Relaxed structures: W3MoSe4Te4

One point defect at a time was put into W3MoSe4Te4: Se vacancy (site 1 of 4); Se vacancy (site 4 of 4). The perfect cell has 36 atoms. Its lattice was held, and the atoms relaxed.

W3MoSe4Te4 (P3m1), relaxed in rev-vdW-DF2 (VASP):
{"group": "P3m1", "cell": {"a": 3.417, "c": 27.193}, "sites": [["Mo", "1a", 0, 0, 0.6359], ["Se", "1a", 0, 0, 0.8106], ["Se", "1c", "2/3", "1/3", 0.061], ["Se", "1c", "2/3", "1/3", 0.1821], ["Se", "1c", "2/3", "1/3", 0.6956], ["Te", "1a", 0, 0, 0.303], ["Te", "1a", 0, 0, 0.4407], ["Te", "1a", 0, 0, 0.9399], ["Te", "1c", "2/3", "1/3", 0.5671], ["W", "1a", 0, 0, 0.1216], ["W", "1c", "2/3", "1/3", 0.3718], ["W", "1c", "2/3", "1/3", 0.8707]]}

A neutral Se vacancy (site 1 of 4) in W3MoSe4Te4 (P3m1), 36-atom cell, relaxed in rev-vdW-DF2 (VASP):
{"group": "P31m", "cell": {"a": 5.918, "c": 27.193}, "sites": [["Mo", "1a", 0, 0, 0.363], ["Mo", "2b", "1/3", "2/3", 0.3629], ["Se", "2b", "1/3", "2/3", 0.1892], ["Se", "3c", 0, 0.6663, 0.9392], ["Se", "3c", 0, 0.6668, 0.8181], ["Se", "3c", 0, 0.6671, 0.3033], ["Te", "1a", 0, 0, 0.0579], ["Te", "1a", 0, 0, 0.559], ["Te", "1a", 0, 0, 0.6966], ["Te", "2b", "1/3", "2/3", 0.0643], ["Te", "2b", "1/3", "2/3", 0.559], ["Te", "2b", "1/3", "2/3", 0.6966], ["Te", "3c", 0, 0.6666, 0.4318], ["W", "1a", 0, 0, 0.8787], ["W", "2b", "1/3", "2/3", 0.8786], ["W", "3c", 0, 0.6666, 0.6278], ["W", "3c", 0, 0.6907, 0.1307]]}

A neutral Se vacancy (site 4 of 4) in W3MoSe4Te4 (P3m1), 36-atom cell, relaxed in rev-vdW-DF2 (VASP):
{"group": "P31m", "cell": {"a": 5.918, "c": 27.193}, "sites": [["Mo", "3c", 0, 0.3333, 0.364], ["Se", "1a", 0, 0, 0.3043], ["Se", "1a", 0, 0, 0.9382], ["Se", "2b", "1/3", "2/3", 0.3044], ["Se", "2b", "1/3", "2/3", 0.8177], ["Se", "2b", "1/3", "2/3", 0.938], ["Se", "3c", 0, 0.3334, 0.1896], ["Te", "1a", 0, 0, 0.4329], ["Te", "2b", "1/3", "2/3", 0.4329], ["Te", "3c", 0, 0.3327, 0.6975], ["Te", "3c", 0, 0.3332, 0.0604], ["Te", "3c", 0, 0.3336, 0.5599], ["W", "1a", 0, 0, 0.1296], ["W", "1a", 0, 0, 0.6286], ["W", "2b", "1/3", "2/3", 0.1296], ["W", "2b", "1/3", "2/3", 0.6288], ["W", "3c", 0, 0.3263, 0.8779]]}
